Relaxed structures: TeS2

In TeS2, every Te atom was replaced by Se, Mo or W. Each began in the structure of TeS2, and the atoms and the lattice relaxed within its symmetry.

TeS2 (R-3m), unstable to distortion according to a learned potential, relaxed in r2SCAN+D3(BJ) (VASP):
{"group": "R-3m", "cell": {"a": 3.789, "c": 17.935}, "sites": [["S", "6c", 0, 0, 0.2474], ["Te", "3a", 0, 0, 0]]}

TeS2 (R-3m), unstable to distortion according to a learned potential, relaxed in rev-vdW-DF2 (VASP):
{"group": "R-3m", "cell": {"a": 3.809, "c": 17.798}, "sites": [["S", "6c", 0, 0, 0.2455], ["Te", "3a", 0, 0, 0]]}

TeS2 (R-3m), unstable to distortion according to a learned potential, relaxed in optPBE-vdW (VASP):
{"group": "R-3m", "cell": {"a": 3.852, "c": 18.348}, "sites": [["S", "6c", 0, 0, 0.248], ["Te", "3a", 0, 0, 0]]}

SeS2 (R-3m), unstable to distortion according to a learned potential, relaxed in r2SCAN+D3(BJ) (VASP):
{"group": "R-3m", "cell": {"a": 3.533, "c": 17.724}, "sites": [["S", "6c", 0, 0, 0.2507], ["Se", "3a", 0, 0, 0]]}

SeS2 (R-3m), unstable to distortion according to a learned potential, relaxed in rev-vdW-DF2 (VASP):
{"group": "R-3m", "cell": {"a": 3.558, "c": 17.567}, "sites": [["S", "6c", 0, 0, 0.2488], ["Se", "3a", 0, 0, 0]]}

SeS2 (R-3m), unstable to distortion according to a learned potential, relaxed in optPBE-vdW (VASP):
{"group": "R-3m", "cell": {"a": 3.604, "c": 18.12}, "sites": [["S", "6c", 0, 0, 0.2511], ["Se", "3a", 0, 0, 0]]}

MoS2 (R-3m), unstable to distortion according to a learned potential, relaxed in r2SCAN+D3(BJ) (VASP):
{"group": "R-3m", "cell": {"a": 3.192, "c": 18.105}, "sites": [["Mo", "3a", 0, 0, 0], ["S", "6c", 0, 0, 0.2471]]}

MoS2 (R-3m), unstable to distortion according to a learned potential, relaxed in rev-vdW-DF2 (VASP):
{"group": "R-3m", "cell": {"a": 3.159, "c": 18.195}, "sites": [["Mo", "3a", 0, 0, 0], ["S", "6c", 0, 0, 0.2453]]}

MoS2 (R-3m), unstable to distortion according to a learned potential, relaxed in optPBE-vdW (VASP):
{"group": "R-3m", "cell": {"a": 3.217, "c": 18.681}, "sites": [["Mo", "3a", 0, 0, 0], ["S", "6c", 0, 0, 0.2484]]}

WS2 (R-3m), unstable to distortion according to a learned potential, relaxed in r2SCAN+D3(BJ) (VASP):
{"group": "R-3m", "cell": {"a": 3.205, "c": 18.174}, "sites": [["S", "6c", 0, 0, 0.2479], ["W", "3a", 0, 0, 0]]}

WS2 (R-3m), unstable to distortion according to a learned potential, relaxed in optPBE-vdW (VASP):
{"group": "R-3m", "cell": {"a": 3.235, "c": 18.736}, "sites": [["S", "6c", 0, 0, 0.2491], ["W", "3a", 0, 0, 0]]}
